Relaxed structures: Na3B20

In Na3B20, one B atom in 40 (site 2 of 6) was replaced by C or F. All runs used one cell of 46 atoms, in which the atoms and the lattice relaxed.

Na3B20 (P2/m), relaxed in r2SCAN:
{"group": "P2/m", "cell": {"a": 5.675, "b": 4.129, "c": 9.735, "beta": 106.94}, "sites": [["B", "2j", 0.5, 0.2012, 0], ["B", "2n", 0.0264, 0.5, 0.5951], ["B", "2n", 0.0347, 0.5, 0.7693], ["B", "2n", 0.2559, 0.5, 0.5118], ["B", "2n", 0.2653, 0.5, 0.2307], ["B", "2n", 0.2973, 0.5, 0.9062], ["B", "2n", 0.3911, 0.5, 0.0938], ["B", "2n", 0.4313, 0.5, 0.4048], ["B", "4o", 0.1741, 0.208, 0.3481], ["Na", "1a", 0, 0, 0], ["Na", "2m", 0.3639, 0, 0.7277]]}

Na3B20 (P2/m), relaxed in PBEsol:
{"group": "P2/m", "cell": {"a": 5.677, "b": 4.123, "c": 9.728, "beta": 106.96}, "sites": [["B", "2j", 0.5, 0.2012, 0], ["B", "2n", 0.0268, 0.5, 0.5951], ["B", "2n", 0.0345, 0.5, 0.7693], ["B", "2n", 0.2559, 0.5, 0.5119], ["B", "2n", 0.2651, 0.5, 0.2307], ["B", "2n", 0.2972, 0.5, 0.906], ["B", "2n", 0.3912, 0.5, 0.094], ["B", "2n", 0.4316, 0.5, 0.4048], ["B", "4o", 0.1742, 0.2083, 0.3484], ["Na", "1a", 0, 0, 0], ["Na", "2m", 0.364, 0, 0.7281]]}

Na3B20 (started in P2/m), relaxed in r2SCAN+rVV10:
{"group": "Cmmm", "cell": {"a": 5.67, "b": 18.608, "c": 4.123}, "sites": [["B", "4j", 0, 0.256, 0.5], ["B", "4l", 0, 0.5, 0.2008], ["B", "8n", 0, 0.174, 0.2077], ["B", "8q", 0.15, 0.1152, 0.5], ["B", "8q", 0.1557, 0.453, 0.5], ["B", "8q", 0.2291, 0.2024, 0.5], ["Na", "2a", 0, 0, 0], ["Na", "4i", 0, 0.3636, 0]]}

Na3B20 (started in P2/m), relaxed in HSE06:
{"group": "Cmmm", "cell": {"a": 5.672, "b": 18.6, "c": 4.13}, "sites": [["B", "4j", 0, 0.2559, 0.5], ["B", "4l", 0, 0.5, 0.2018], ["B", "8n", 0, 0.174, 0.2084], ["B", "8q", 0.15, 0.1156, 0.5], ["B", "8q", 0.1556, 0.4531, 0.5], ["B", "8q", 0.2282, 0.2027, 0.5], ["Na", "2a", 0, 0, 0], ["Na", "4i", 0, 0.3646, 0]]}

Na3B20 (started in P2/m), relaxed in HISS:
{"group": "Cmmm", "cell": {"a": 5.652, "b": 18.526, "c": 4.118}, "sites": [["B", "4j", 0, 0.2559, 0.5], ["B", "4l", 0, 0.5, 0.2023], ["B", "8n", 0, 0.174, 0.2088], ["B", "8q", 0.1501, 0.1157, 0.5], ["B", "8q", 0.1552, 0.4532, 0.5], ["B", "8q", 0.2276, 0.2029, 0.5], ["Na", "2a", 0, 0, 0], ["Na", "4i", 0, 0.3645, 0]]}

C substituting for B (site 2 of 6) in Na3B20 (P2/m), 1 in 40, relaxed in r2SCAN:
{"group": "C2", "cell": {"a": 11.359, "b": 8.156, "c": 9.725, "beta": 106.98}, "sites": [["B", "2a", 0, 0.339, 0], ["B", "2a", 0, 0.6409, 0], ["B", "2a", 0, 0.8495, 0], ["B", "4c", 0.034, 0.0048, 0.596], ["B", "4c", 0.0345, 0.4997, 0.5961], ["B", "4c", 0.0538, 0.0016, 0.9069], ["B", "4c", 0.0544, 0.4912, 0.9059], ["B", "4c", 0.1003, 0.0018, 0.0932], ["B", "4c", 0.1015, 0.4909, 0.0939], ["B", "4c", 0.1175, 0.0058, 0.7696], ["B", "4c", 0.1182, 0.4983, 0.7696], ["B", "4c", 0.1222, 0.0039, 0.4895], ["B", "4c", 0.1224, 0.5006, 0.4888], ["B", "4c", 0.1605, 0.8567, 0.6513], ["B", "4c", 0.161, 0.648, 0.6512], ["B", "4c", 0.165, 0.1484, 0.6531], ["B", "4c", 0.1655, 0.3563, 0.6525], ["B", "4c", 0.2327, 0.0062, 0.2308], ["B", "4c", 0.2333, 0.498, 0.2301], ["B", "4c", 0.236, 0.003, 0.4044], ["B", "4c", 0.2364, 0.5014, 0.4035], ["C", "2a", 0, 0.1412, 0], ["Na", "4c", 0.0684, 0.7475, 0.2751], ["Na", "4c", 0.0701, 0.252, 0.2788], ["Na", "4c", 0.2448, 0.7486, 0.0003]]}

C substituting for B (site 2 of 6) in Na3B20 (P2/m), 1 in 40, relaxed in PBEsol:
{"group": "C2", "cell": {"a": 11.365, "b": 8.145, "c": 9.719, "beta": 107.0}, "sites": [["B", "2a", 0, 0.3384, 0], ["B", "2a", 0, 0.6409, 0], ["B", "2a", 0, 0.8493, 0], ["B", "4c", 0.0338, 0.0049, 0.596], ["B", "4c", 0.0344, 0.4996, 0.5961], ["B", "4c", 0.0537, 0.0017, 0.9068], ["B", "4c", 0.0544, 0.4909, 0.9058], ["B", "4c", 0.1003, 0.0019, 0.0933], ["B", "4c", 0.1015, 0.4907, 0.094], ["B", "4c", 0.1175, 0.0058, 0.7697], ["B", "4c", 0.1183, 0.4984, 0.7697], ["B", "4c", 0.1221, 0.004, 0.4894], ["B", "4c", 0.1224, 0.5006, 0.4888], ["B", "4c", 0.1604, 0.8569, 0.651], ["B", "4c", 0.161, 0.6479, 0.6509], ["B", "4c", 0.165, 0.1482, 0.6528], ["B", "4c", 0.1655, 0.3565, 0.6523], ["B", "4c", 0.2328, 0.0062, 0.2307], ["B", "4c", 0.2334, 0.498, 0.23], ["B", "4c", 0.2359, 0.0031, 0.4044], ["B", "4c", 0.2363, 0.5014, 0.4035], ["C", "2a", 0, 0.141, 0], ["Na", "4c", 0.0683, 0.7474, 0.2747], ["Na", "4c", 0.0701, 0.2523, 0.2789], ["Na", "4c", 0.2444, 0.7489, 0.0002]]}

C substituting for B (site 2 of 6) in Na3B20 (P2/m), 1 in 40, relaxed in r2SCAN+rVV10:
{"group": "C2", "cell": {"a": 11.35, "b": 8.145, "c": 9.715, "beta": 106.98}, "sites": [["B", "2a", 0, 0.3388, 0], ["B", "2a", 0, 0.6409, 0], ["B", "2a", 0, 0.8493, 0], ["B", "4c", 0.0339, 0.0049, 0.5961], ["B", "4c", 0.0345, 0.4996, 0.5961], ["B", "4c", 0.0538, 0.0015, 0.9069], ["B", "4c", 0.0545, 0.4911, 0.9059], ["B", "4c", 0.1003, 0.0018, 0.0932], ["B", "4c", 0.1015, 0.4908, 0.0939], ["B", "4c", 0.1175, 0.0059, 0.7697], ["B", "4c", 0.1182, 0.4983, 0.7698], ["B", "4c", 0.1221, 0.004, 0.4894], ["B", "4c", 0.1224, 0.5005, 0.4887], ["B", "4c", 0.1604, 0.8566, 0.6513], ["B", "4c", 0.161, 0.6481, 0.6512], ["B", "4c", 0.1651, 0.1485, 0.6531], ["B", "4c", 0.1656, 0.3563, 0.6526], ["B", "4c", 0.2327, 0.0063, 0.2306], ["B", "4c", 0.2333, 0.4979, 0.2299], ["B", "4c", 0.2359, 0.0031, 0.4044], ["B", "4c", 0.2363, 0.5014, 0.4035], ["C", "2a", 0, 0.1412, 0], ["Na", "4c", 0.0685, 0.7476, 0.2754], ["Na", "4c", 0.0701, 0.252, 0.2789], ["Na", "4c", 0.2448, 0.7486, 0.0003]]}

C substituting for B (site 2 of 6) in Na3B20 (P2/m), 1 in 40, relaxed in HSE06:
{"group": "C2", "cell": {"a": 11.353, "b": 8.153, "c": 9.714, "beta": 106.98}, "sites": [["B", "2a", 0, 0.3387, 0], ["B", "2a", 0, 0.6406, 0], ["B", "2a", 0, 0.8498, 0], ["B", "4c", 0.0341, 0.0047, 0.5958], ["B", "4c", 0.0347, 0.4998, 0.5958], ["B", "4c", 0.0536, 0.0017, 0.907], ["B", "4c", 0.0543, 0.4911, 0.906], ["B", "4c", 0.1001, 0.002, 0.0931], ["B", "4c", 0.1013, 0.4908, 0.0938], ["B", "4c", 0.1174, 0.0058, 0.7693], ["B", "4c", 0.1182, 0.4984, 0.7693], ["B", "4c", 0.1222, 0.0038, 0.4896], ["B", "4c", 0.1225, 0.5007, 0.489], ["B", "4c", 0.1605, 0.8569, 0.6513], ["B", "4c", 0.1611, 0.6478, 0.6513], ["B", "4c", 0.165, 0.1482, 0.653], ["B", "4c", 0.1654, 0.3565, 0.6525], ["B", "4c", 0.2329, 0.0061, 0.2311], ["B", "4c", 0.2335, 0.498, 0.2304], ["B", "4c", 0.2363, 0.0029, 0.4046], ["B", "4c", 0.2367, 0.5015, 0.4038], ["C", "2a", 0, 0.1406, 0], ["Na", "4c", 0.0682, 0.7472, 0.2743], ["Na", "4c", 0.07, 0.2524, 0.2786], ["Na", "4c", 0.2445, 0.7489, 0.0003]]}

C substituting for B (site 2 of 6) in Na3B20 (P2/m), 1 in 40, relaxed in HISS:
{"group": "C2", "cell": {"a": 11.311, "b": 8.126, "c": 9.675, "beta": 106.99}, "sites": [["B", "2a", 0, 0.339, 0], ["B", "2a", 0, 0.6404, 0], ["B", "2a", 0, 0.8501, 0], ["B", "4c", 0.0344, 0.0046, 0.5956], ["B", "4c", 0.0349, 0.4997, 0.5956], ["B", "4c", 0.0535, 0.0018, 0.9072], ["B", "4c", 0.0542, 0.4912, 0.9061], ["B", "4c", 0.0999, 0.002, 0.093], ["B", "4c", 0.1012, 0.4909, 0.0937], ["B", "4c", 0.1174, 0.0057, 0.769], ["B", "4c", 0.1182, 0.4984, 0.7691], ["B", "4c", 0.1222, 0.0037, 0.4897], ["B", "4c", 0.1225, 0.5007, 0.4891], ["B", "4c", 0.1606, 0.857, 0.6513], ["B", "4c", 0.1611, 0.6476, 0.6512], ["B", "4c", 0.1649, 0.148, 0.653], ["B", "4c", 0.1654, 0.3566, 0.6525], ["B", "4c", 0.233, 0.006, 0.2313], ["B", "4c", 0.2336, 0.4981, 0.2306], ["B", "4c", 0.2366, 0.0029, 0.4049], ["B", "4c", 0.2371, 0.5014, 0.404], ["C", "2a", 0, 0.1403, 0], ["Na", "4c", 0.0684, 0.7473, 0.2748], ["Na", "4c", 0.0701, 0.2523, 0.2788], ["Na", "4c", 0.2448, 0.7491, 0.0002]]}

F substituting for B (site 2 of 6) in Na3B20 (P2/m), 1 in 40, relaxed in r2SCAN:
{"group": "C2", "cell": {"a": 11.341, "b": 8.455, "c": 9.74, "beta": 106.78}, "sites": [["B", "2a", 0, 0.383, 0], ["B", "2a", 0, 0.6489, 0], ["B", "2a", 0, 0.837, 0], ["B", "4c", 0.0332, 0.9984, 0.5974], ["B", "4c", 0.0344, 0.5029, 0.5963], ["B", "4c", 0.0551, 0.5108, 0.9038], ["B", "4c", 0.0586, 0.9739, 0.9102], ["B", "4c", 0.1035, 0.511, 0.0953], ["B", "4c", 0.1058, 0.9695, 0.0922], ["B", "4c", 0.1162, 0, 0.7709], ["B", "4c", 0.1184, 0.5036, 0.7686], ["B", "4c", 0.122, 0.9995, 0.4904], ["B", "4c", 0.1225, 0.5026, 0.488], ["B", "4c", 0.1602, 0.1457, 0.6517], ["B", "4c", 0.1608, 0.3555, 0.6504], ["B", "4c", 0.1642, 0.8556, 0.6538], ["B", "4c", 0.1654, 0.6459, 0.653], ["B", "4c", 0.2321, 0.9955, 0.231], ["B", "4c", 0.2346, 0.5047, 0.2297], ["B", "4c", 0.2355, 0.9998, 0.4045], ["B", "4c", 0.2363, 0.5012, 0.402], ["F", "2a", 0, 0.2219, 0], ["Na", "4c", 0.068, 0.2488, 0.2705], ["Na", "4c", 0.0707, 0.7464, 0.2813], ["Na", "4c", 0.2464, 0.2332, 0.001]]}

F substituting for B (site 2 of 6) in Na3B20 (P2/m), 1 in 40, relaxed in PBEsol:
{"group": "C2", "cell": {"a": 11.348, "b": 8.426, "c": 9.738, "beta": 106.78}, "sites": [["B", "2a", 0, 0.3814, 0], ["B", "2a", 0, 0.6489, 0], ["B", "2a", 0, 0.8381, 0], ["B", "4c", 0.033, 0.9984, 0.5973], ["B", "4c", 0.0342, 0.503, 0.5963], ["B", "4c", 0.0551, 0.5103, 0.9037], ["B", "4c", 0.0581, 0.975, 0.9096], ["B", "4c", 0.1035, 0.5105, 0.0953], ["B", "4c", 0.1058, 0.9702, 0.0929], ["B", "4c", 0.1162, 0.0004, 0.7708], ["B", "4c", 0.1185, 0.5033, 0.7685], ["B", "4c", 0.122, 0.9994, 0.4905], ["B", "4c", 0.1225, 0.5027, 0.488], ["B", "4c", 0.1602, 0.1457, 0.6513], ["B", "4c", 0.1607, 0.3556, 0.6499], ["B", "4c", 0.164, 0.8558, 0.6535], ["B", "4c", 0.1653, 0.6458, 0.6526], ["B", "4c", 0.2323, 0.9957, 0.2312], ["B", "4c", 0.2348, 0.5045, 0.2297], ["B", "4c", 0.2354, 0.9997, 0.4046], ["B", "4c", 0.2361, 0.5013, 0.402], ["F", "2a", 0, 0.2191, 0], ["Na", "4c", 0.0686, 0.2492, 0.2726], ["Na", "4c", 0.0706, 0.7463, 0.2809], ["Na", "4c", 0.2478, 0.2335, 0.0009]]}

F substituting for B (site 2 of 6) in Na3B20 (P2/m), 1 in 40, relaxed in r2SCAN+rVV10:
{"group": "C2", "cell": {"a": 11.332, "b": 8.435, "c": 9.733, "beta": 106.79}, "sites": [["B", "2a", 0, 0.3823, 0], ["B", "2a", 0, 0.6486, 0], ["B", "2a", 0, 0.837, 0], ["B", "4c", 0.0331, 0.9986, 0.5974], ["B", "4c", 0.0343, 0.5029, 0.5964], ["B", "4c", 0.0552, 0.5104, 0.9038], ["B", "4c", 0.0586, 0.9737, 0.91], ["B", "4c", 0.1036, 0.5106, 0.0953], ["B", "4c", 0.1058, 0.9697, 0.0923], ["B", "4c", 0.1162, 0.0001, 0.7709], ["B", "4c", 0.1185, 0.5035, 0.7687], ["B", "4c", 0.122, 0.9996, 0.4904], ["B", "4c", 0.1225, 0.5026, 0.488], ["B", "4c", 0.1603, 0.1459, 0.6517], ["B", "4c", 0.1608, 0.3555, 0.6504], ["B", "4c", 0.1642, 0.8556, 0.6537], ["B", "4c", 0.1654, 0.6461, 0.6529], ["B", "4c", 0.232, 0.9959, 0.2309], ["B", "4c", 0.2346, 0.5045, 0.2296], ["B", "4c", 0.2353, 0.9999, 0.4044], ["B", "4c", 0.2361, 0.5012, 0.4019], ["F", "2a", 0, 0.2209, 0], ["Na", "4c", 0.0681, 0.2489, 0.2708], ["Na", "4c", 0.0708, 0.7464, 0.2816], ["Na", "4c", 0.246, 0.2339, 0.0007]]}

F substituting for B (site 2 of 6) in Na3B20 (P2/m), 1 in 40, relaxed in HSE06:
{"group": "C2", "cell": {"a": 11.326, "b": 8.447, "c": 9.742, "beta": 106.84}, "sites": [["B", "2a", 0, 0.3818, 0], ["B", "2a", 0, 0.6476, 0], ["B", "2a", 0, 0.8353, 0], ["B", "4c", 0.0332, 0.9995, 0.5982], ["B", "4c", 0.0349, 0.5027, 0.5972], ["B", "4c", 0.0551, 0.5101, 0.9042], ["B", "4c", 0.0557, 0.9707, 0.9074], ["B", "4c", 0.1029, 0.9692, 0.0939], ["B", "4c", 0.1032, 0.5103, 0.0951], ["B", "4c", 0.1168, 0.9999, 0.7707], ["B", "4c", 0.1195, 0.5039, 0.769], ["B", "4c", 0.122, 0.0003, 0.4913], ["B", "4c", 0.1229, 0.502, 0.4887], ["B", "4c", 0.1606, 0.1458, 0.6521], ["B", "4c", 0.1617, 0.3564, 0.6511], ["B", "4c", 0.164, 0.8565, 0.6534], ["B", "4c", 0.1653, 0.6462, 0.6525], ["B", "4c", 0.2321, 0.9983, 0.231], ["B", "4c", 0.2348, 0.0007, 0.4038], ["B", "4c", 0.2351, 0.5044, 0.2294], ["B", "4c", 0.2361, 0.5013, 0.401], ["F", "2a", 0, 0.2207, 0], ["Na", "4c", 0.0684, 0.2516, 0.274], ["Na", "4c", 0.0715, 0.7433, 0.2849], ["Na", "4c", 0.2474, 0.2343, 0.0006]]}

F substituting for B (site 2 of 6) in Na3B20 (P2/m), 1 in 40, relaxed in HISS:
{"group": "C2", "cell": {"a": 11.282, "b": 8.429, "c": 9.704, "beta": 106.86}, "sites": [["B", "2a", 0, 0.3824, 0], ["B", "2a", 0, 0.6471, 0], ["B", "2a", 0, 0.8342, 0], ["B", "4c", 0.0334, 0.9997, 0.5983], ["B", "4c", 0.0353, 0.5025, 0.5973], ["B", "4c", 0.055, 0.9692, 0.9069], ["B", "4c", 0.0551, 0.5103, 0.9044], ["B", "4c", 0.102, 0.9684, 0.0941], ["B", "4c", 0.103, 0.5105, 0.0949], ["B", "4c", 0.117, 0.9998, 0.7706], ["B", "4c", 0.1198, 0.5041, 0.769], ["B", "4c", 0.122, 0.0004, 0.4915], ["B", "4c", 0.1231, 0.5016, 0.4889], ["B", "4c", 0.1607, 0.1456, 0.6522], ["B", "4c", 0.1619, 0.3568, 0.6513], ["B", "4c", 0.1639, 0.8568, 0.6533], ["B", "4c", 0.1653, 0.646, 0.6523], ["B", "4c", 0.2322, 0.9989, 0.231], ["B", "4c", 0.2348, 0.0009, 0.4037], ["B", "4c", 0.2353, 0.5044, 0.2294], ["B", "4c", 0.2363, 0.5012, 0.4009], ["F", "2a", 0, 0.2211, 0], ["Na", "4c", 0.0683, 0.2522, 0.2741], ["Na", "4c", 0.0721, 0.7425, 0.2871], ["Na", "4c", 0.2459, 0.2361, 0.0004]]}
